Relaxed structures: Nb3TiO8

A uniaxial stress strained Nb3TiO8 along [001]. Positive strain is tensile. Indices refer to the conventional cell of the ordered crystal (P2/m). On the tetragonal axes of the simpler crystal in which Ti and Nb aren't told apart, [001] is of the type <100>. The atoms and the rest of the lattice relaxed, so that the only stress is the imposed one.

Nb3TiO8 (P2/m), -1.5% uniaxial strain along [001], relaxed in PBEsol (Quantum ESPRESSO):
{"group": "P2/m", "cell": {"a": 4.867, "b": 2.927, "c": 9.49, "beta": 90.66}, "sites": [["Nb", "1c", 0, 0, 0.5], ["Nb", "2n", 0.4944, 0.5, 0.242], ["O", "2m", 0.293, 0, 0.3533], ["O", "2m", 0.3013, 0, 0.8616], ["O", "2n", 0.184, 0.5, 0.1005], ["O", "2n", 0.2107, 0.5, 0.6084], ["Ti", "1a", 0, 0, 0]]}

Nb3TiO8 (P2/m), -0.75% uniaxial strain along [001], relaxed in PBEsol (Quantum ESPRESSO):
{"group": "P2/m", "cell": {"a": 4.845, "b": 2.923, "c": 9.562, "beta": 90.67}, "sites": [["Nb", "1c", 0, 0, 0.5], ["Nb", "2n", 0.4944, 0.5, 0.2422], ["O", "2m", 0.2898, 0, 0.352], ["O", "2m", 0.2989, 0, 0.8603], ["O", "2n", 0.1864, 0.5, 0.0992], ["O", "2n", 0.2138, 0.5, 0.6071], ["Ti", "1a", 0, 0, 0]]}

Nb3TiO8 (P2/m), +0.75% uniaxial strain along [001], relaxed in PBEsol (Quantum ESPRESSO):
{"group": "P2/m", "cell": {"a": 4.798, "b": 2.916, "c": 9.707, "beta": 90.69}, "sites": [["Nb", "1c", 0, 0, 0.5], ["Nb", "2n", 0.4944, 0.5, 0.2426], ["O", "2m", 0.2833, 0, 0.3494], ["O", "2m", 0.2941, 0, 0.8577], ["O", "2n", 0.1914, 0.5, 0.0967], ["O", "2n", 0.2199, 0.5, 0.6046], ["Ti", "1a", 0, 0, 0]]}

Nb3TiO8 (P2/m), +1.5% uniaxial strain along [001], relaxed in PBEsol (Quantum ESPRESSO):
{"group": "P2/m", "cell": {"a": 4.774, "b": 2.912, "c": 9.779, "beta": 90.69}, "sites": [["Nb", "1c", 0, 0, 0.5], ["Nb", "2n", 0.4944, 0.5, 0.2427], ["O", "2m", 0.2804, 0, 0.3483], ["O", "2m", 0.2917, 0, 0.8564], ["O", "2n", 0.1939, 0.5, 0.0955], ["O", "2n", 0.2226, 0.5, 0.6035], ["Ti", "1a", 0, 0, 0]]}

Nb3TiO8 (P2/m), +1.5% uniaxial strain along [001], other dimensions held, relaxed in PBEsol (Quantum ESPRESSO):
{"group": "P2/m", "cell": {"a": 4.822, "b": 2.919, "c": 9.779, "beta": 90.69}, "sites": [["Nb", "1c", 0, 0, 0.5], ["Nb", "2n", 0.4943, 0.5, 0.2429], ["O", "2m", 0.2827, 0, 0.3493], ["O", "2m", 0.295, 0, 0.8574], ["O", "2n", 0.1913, 0.5, 0.0965], ["O", "2n", 0.2202, 0.5, 0.6045], ["Ti", "1a", 0, 0, 0]]}
